Relaxed structures: GeSi2C3

In GeSi2C3, every Ge atom was replaced by Sn or Ta. Each began in the structure of GeSi2C3, and the atoms and the lattice relaxed within its symmetry.

SnSi2C3 (Cm), unstable to distortion according to a learned potential, relaxed in PBEsol (VASP):
{"group": "Cm", "cell": {"a": 21.058, "b": 2.639, "c": 6.927, "beta": 104.26}, "sites": [["C", "2a", 0.2811, 0.5, 0.5777], ["C", "2a", 0.3066, 0, 0.6408], ["C", "2a", 0.3388, 0, 0.1663], ["C", "2a", 0.3711, 0.5, 0.1821], ["C", "2a", 0.4415, 0.5, 0.1961], ["C", "2a", 0.4706, 0.5, 0.0447], ["Si", "2a", 0.0542, 0, 0.9901], ["Si", "2a", 0.1033, 0.5, 0.294], ["Si", "2a", 0.216, 0.5, 0.3372], ["Si", "2a", 0.2456, 0, 0.0666], ["Sn", "2a", 0.0077, 0.5, 0.4932], ["Sn", "2a", 0.4136, 0, 0.7612]]}

SnSi2C3 (Cm), held on the lattice of GeSi2C3, relaxed in PBEsol (VASP):
{"group": "Cm", "cell": {"a": 20.485, "b": 2.576, "c": 6.038, "beta": 107.01}, "sites": [["C", "2a", 0.2393, 0.5, 0.0874], ["C", "2a", 0.2705, 0, 0.0361], ["C", "2a", 0.34, 0, 0.6389], ["C", "2a", 0.3686, 0.5, 0.6049], ["C", "2a", 0.4294, 0.5, 0.5397], ["C", "2a", 0.496, 0.5, 0.6267], ["Si", "2a", 0.062, 0, 0.9106], ["Si", "2a", 0.1522, 0.5, 0.8045], ["Si", "2a", 0.1914, 0.5, 0.3162], ["Si", "2a", 0.2549, 0, 0.6933], ["Sn", "2a", 0.0554, 0.5, 0.3544], ["Sn", "2a", 0.3903, 0, 0.1375]]}
